Relaxed structures: SnSe2

Biaxial strain was applied to SnSe2 in the (0001) plane. Positive strain is tensile. The atoms and the rest of the lattice relaxed, so that the only stress is the imposed one.

SnSe2 (P-3m1), -3% biaxial strain in the (0001) plane, relaxed in PBE+D3(BJ) (VASP):
{"group": "P-3m1", "cell": {"a": 3.726, "c": 6.187}, "sites": [["Se", "2d", "1/3", "2/3", 0.2637], ["Sn", "1a", 0, 0, 0]]}

SnSe2 (P-3m1), -1.5% biaxial strain in the (0001) plane, relaxed in PBE+D3(BJ) (VASP):
{"group": "P-3m1", "cell": {"a": 3.784, "c": 6.105}, "sites": [["Se", "2d", "1/3", "2/3", 0.2642], ["Sn", "1a", 0, 0, 0]]}

SnSe2 (P-3m1), +1.5% biaxial strain in the (0001) plane, relaxed in PBE+D3(BJ) (VASP):
{"group": "P-3m1", "cell": {"a": 3.899, "c": 5.896}, "sites": [["Se", "2d", "1/3", "2/3", 0.2671], ["Sn", "1a", 0, 0, 0]]}

SnSe2 (P-3m1), +3% biaxial strain in the (0001) plane, relaxed in PBE+D3(BJ) (VASP):
{"group": "P-3m1", "cell": {"a": 3.957, "c": 5.762}, "sites": [["Se", "2d", "1/3", "2/3", 0.2699], ["Sn", "1a", 0, 0, 0]]}

SnSe2 (P-3m1), +3% biaxial strain in the (0001) plane, other dimensions held, relaxed in PBE+D3(BJ) (VASP):
{"group": "P-3m1", "cell": {"a": 3.957, "c": 6.009}, "sites": [["Se", "2d", "1/3", "2/3", 0.2601], ["Sn", "1a", 0, 0, 0]]}
